Relaxed structures: C6H4ClNO2

Hydrostatic pressure was applied to C6H4ClNO2. The atoms and the lattice relaxed at each pressure.

C6H4ClNO2 (P1), relaxed in r2SCAN+D3(BJ) (our DFT code):
14
Lattice="3.6457 -0.0036 -0.0282 0.0516 6.8973 0.0171 1.1643 3.3209 6.0377" pbc="T T T"
H 3.015 4.237 0.296
H 0.203 6.587 0.516
C 2.997 4.49 1.349
Cl 1.931 2.082 1.718
N 3.431 5.702 1.684
C 2.537 3.583 2.298
C 3.406 6.079 2.967
H 3.742 7.082 3.195
C 2.527 3.945 3.645
C 2.955 5.233 3.963
O 2.426 8.715 4.742
C 2.129 3.01 4.75
H 2.944 5.558 4.993
O 1.534 3.647 5.732

C6H4ClNO2 (P1), relaxed in rVV10 (our DFT code):
14
Lattice="3.6576 0.0099 -0.0507 0.0771 6.8859 -0.0045 1.1432 3.301 6.0284" pbc="T T T"
H 3.024 4.234 0.251
H 0.224 6.574 0.5
C 3.008 4.485 1.312
Cl 1.914 2.066 1.675
N 3.45 5.705 1.65
C 2.54 3.575 2.265
C 3.423 6.083 2.945
H 3.759 7.093 3.176
C 2.532 3.935 3.621
C 2.966 5.231 3.944
C 2.128 2.992 4.728
O 2.451 8.673 4.698
H 2.955 5.557 4.982
O 1.519 3.634 5.72

C6H4ClNO2 (P1), relaxed in HSE06+D3(BJ) (our DFT code):
14
Lattice="3.7308 -0.0016 -0.0017 0.0569 6.9542 0.0275 1.2375 3.3577 6.0621" pbc="T T T"
H 3.075 4.296 0.334
H 0.23 6.648 0.511
C 3.07 4.544 1.388
Cl 2.011 2.139 1.747
N 3.508 5.747 1.724
C 2.616 3.631 2.329
C 3.496 6.114 3.004
H 3.834 7.115 3.236
C 2.622 3.984 3.675
C 3.057 5.264 3.998
C 2.225 3.047 4.777
O 2.514 8.815 4.772
H 3.058 5.583 5.029
O 1.643 3.681 5.761

C6H4ClNO2 (P1), relaxed in LDA (CP2K):
14
Lattice="3.5212 0.0537 -0.1074 0.158 6.7358 0.0542 1.044 3.295 5.8359" pbc="T T T"
H 2.968 4.241 0.13
H 3.771 6.376 0.642
C 2.932 4.46 1.201
Cl 1.825 2.086 1.524
N 3.365 5.662 1.571
C 2.451 3.557 2.132
C 3.325 6.048 2.852
H 3.643 7.067 3.089
C 2.436 3.904 3.48
C 2.861 5.185 3.817
O 2.352 8.498 4.537
C 2.011 2.98 4.578
H 2.822 5.492 4.864
O 1.49 3.602 5.58

C6H4ClNO2 (P1), at 2 GPa, relaxed in r2SCAN+D3(BJ) (our DFT code):
14
Lattice="3.461 0.0033 -0.117 0.0615 6.6563 0.0008 0.9712 3.1944 5.8996" pbc="T T T"
H 2.904 4.07 0.177
H 0.19 6.356 0.522
C 2.851 4.324 1.228
Cl 1.76 1.939 1.57
N 3.278 5.532 1.574
C 2.361 3.426 2.165
C 3.216 5.919 2.852
H 3.558 6.917 3.086
C 2.306 3.795 3.506
C 2.722 5.085 3.832
C 1.87 2.868 4.598
O 2.127 8.322 4.564
H 2.672 5.416 4.858
O 1.302 3.516 5.581

C6H4ClNO2 (P1), at 2 GPa, relaxed in rVV10 (our DFT code):
14
Lattice="3.4839 0.0155 -0.1395 0.0854 6.6667 0.0039 0.9508 3.2059 5.9072" pbc="T T T"
H 2.921 4.09 0.149
H 0.213 6.361 0.54
C 2.868 4.343 1.208
Cl 1.753 1.948 1.542
N 3.305 5.558 1.559
C 2.37 3.442 2.15
C 3.242 5.947 2.849
H 3.588 6.95 3.087
C 2.317 3.809 3.5
C 2.741 5.105 3.832
C 1.868 2.876 4.593
O 2.131 8.323 4.554
H 2.692 5.439 4.864
O 1.3 3.533 5.59

C6H4ClNO2 (P1), at 2 GPa, relaxed in HSE06+D3(BJ) (our DFT code):
14
Lattice="3.503 0.0121 -0.1083 0.0796 6.6914 0.0124 1.0062 3.2238 5.9063" pbc="T T T"
H 2.936 4.115 0.196
H 0.229 6.401 0.516
C 2.89 4.367 1.248
Cl 1.805 1.984 1.58
N 3.319 5.567 1.595
C 2.403 3.464 2.178
C 3.266 5.946 2.87
H 3.607 6.942 3.109
C 2.359 3.826 3.517
C 2.78 5.108 3.848
C 1.919 2.899 4.605
O 2.163 8.392 4.571
H 2.74 5.434 4.875
O 1.38 3.548 5.596

C6H4ClNO2 (P1), at 2 GPa, relaxed in LDA (CP2K):
14
Lattice="3.3769 0.0397 -0.2352 0.1337 6.5207 0.1056 0.7756 3.2346 5.7755" pbc="T T T"
H 2.841 4.115 0.055
H 0.223 6.142 0.841
C 2.763 4.329 1.125
Cl 1.635 1.981 1.392
N 3.199 5.521 1.515
C 2.246 3.432 2.04
C 3.138 5.909 2.794
H 3.502 6.908 3.047
C 2.178 3.783 3.382
C 2.612 5.057 3.734
O 1.841 8.169 4.438
C 1.67 2.879 4.459
H 2.538 5.365 4.778
O 1.233 3.526 5.478

C6H4ClNO2 (P1), at 4 GPa, relaxed in r2SCAN+D3(BJ) (our DFT code):
14
Lattice="3.3607 0.0116 -0.16 0.0769 6.5224 0.0013 0.8753 3.1336 5.8213" pbc="T T T"
H 2.846 3.99 0.116
H 0.19 6.222 0.547
C 2.776 4.242 1.166
Cl 1.675 1.871 1.494
N 3.202 5.446 1.521
C 2.274 3.348 2.098
C 3.124 5.838 2.797
H 3.473 6.83 3.036
C 2.196 3.72 3.433
C 2.605 5.009 3.766
C 1.739 2.796 4.516
O 1.985 8.111 4.474
H 2.535 5.342 4.788
O 1.184 3.448 5.496

C6H4ClNO2 (P1), at 4 GPa, relaxed in rVV10 (our DFT code):
14
Lattice="3.3861 0.0239 -0.1817 0.1019 6.5403 0.0124 0.8562 3.1557 5.83" pbc="T T T"
H 2.864 4.022 0.092
H 0.211 6.227 0.586
C 2.795 4.27 1.15
Cl 1.672 1.891 1.467
N 3.229 5.481 1.51
C 2.287 3.374 2.086
C 3.154 5.875 2.797
H 3.509 6.872 3.04
C 2.212 3.743 3.431
C 2.629 5.038 3.769
C 1.738 2.814 4.515
O 1.984 8.129 4.471
H 2.56 5.374 4.798
O 1.189 3.472 5.511

C6H4ClNO2 (P1), at 4 GPa, relaxed in HSE06+D3(BJ) (our DFT code):
14
Lattice="3.3851 0.0206 -0.1569 0.0953 6.5503 0.0085 0.8956 3.1556 5.8264" pbc="T T T"
H 2.863 4.026 0.132
H 0.228 6.266 0.524
C 2.8 4.277 1.182
Cl 1.707 1.907 1.501
N 3.224 5.475 1.536
C 2.3 3.378 2.106
C 3.153 5.858 2.808
H 3.5 6.85 3.051
C 2.232 3.744 3.44
C 2.644 5.026 3.777
C 1.771 2.821 4.518
O 2.002 8.168 4.474
H 2.583 5.354 4.8
O 1.245 3.475 5.508

C6H4ClNO2 (P1), at 4 GPa, relaxed in LDA (CP2K):
14
Lattice="3.2911 0.0565 -0.285 0.1689 6.4093 0.1267 0.6782 3.2059 5.7375" pbc="T T T"
H 2.783 4.078 0.018
H 0.251 6.051 0.883
C 2.692 4.286 1.089
Cl 1.565 1.947 1.328
N 3.127 5.472 1.492
C 2.169 3.387 1.995
C 3.062 5.855 2.77
H 3.445 6.844 3.033
C 2.087 3.733 3.334
C 2.518 5.003 3.698
C 1.554 2.831 4.397
O 1.69 8.012 4.374
H 2.433 5.308 4.74
O 1.162 3.478 5.431

C6H4ClNO2 (P1), at 6 GPa, relaxed in r2SCAN+D3(BJ) (our DFT code):
14
Lattice="3.2969 0.0345 -0.282 0.1226 6.3821 0.0963 0.6665 3.1657 5.774" pbc="T T T"
H 2.753 4.036 0.028
H 3.47 6.04 0.653
C 2.665 4.241 1.085
Cl 1.541 1.903 1.339
N 3.094 5.429 1.49
C 2.151 3.345 2.001
C 3.033 5.821 2.767
H 3.409 6.8 3.014
C 2.071 3.694 3.341
C 2.498 4.97 3.701
C 1.553 2.779 4.423
O 1.735 7.935 4.383
H 2.417 5.281 4.727
O 1.092 3.416 5.417

C6H4ClNO2 (P1), at 6 GPa, relaxed in rVV10 (our DFT code):
14
Lattice="3.3285 0.0436 -0.3237 0.1415 6.4012 0.1152 0.6104 3.195 5.7992" pbc="T T T"
H 2.76 4.073 0.004
H 3.503 6.073 0.663
C 2.671 4.274 1.07
Cl 1.524 1.928 1.303
N 3.107 5.468 1.484
C 2.146 3.374 1.986
C 3.047 5.859 2.774
H 3.434 6.84 3.029
C 2.067 3.717 3.337
C 2.505 4.997 3.706
C 1.528 2.797 4.415
O 1.692 7.957 4.378
H 2.425 5.308 4.74
O 1.082 3.436 5.431

C6H4ClNO2 (P1), at 6 GPa, relaxed in HSE06+D3(BJ) (our DFT code):
14
Lattice="3.3187 0.0404 -0.2873 0.1366 6.3816 0.1195 0.6664 3.188 5.7673" pbc="T T T"
H 2.761 4.066 0.034
H 3.505 6.048 0.681
C 2.679 4.265 1.092
Cl 1.55 1.935 1.331
N 3.113 5.443 1.503
C 2.159 3.367 1.998
C 3.06 5.827 2.776
H 3.443 6.802 3.029
C 2.09 3.708 3.338
C 2.529 4.973 3.705
C 1.561 2.795 4.415
O 1.708 7.958 4.378
H 2.457 5.275 4.733
O 1.147 3.428 5.423

C6H4ClNO2 (P1), at 6 GPa, relaxed in LDA (CP2K):
14
Lattice="3.2255 0.0783 -0.3121 0.2072 6.3385 0.1321 0.6351 3.187 5.7031" pbc="T T T"
H 2.749 4.06 -0.011
H 0.282 5.992 0.901
C 2.652 4.266 1.06
Cl 1.531 1.932 1.285
N 3.082 5.448 1.469
C 2.13 3.364 1.961
C 3.017 5.829 2.747
H 3.406 6.813 3.015
C 2.043 3.705 3.299
C 2.468 4.975 3.668
O 1.626 7.919 4.321
C 1.499 2.806 4.353
H 2.378 5.278 4.709
O 1.145 3.449 5.399
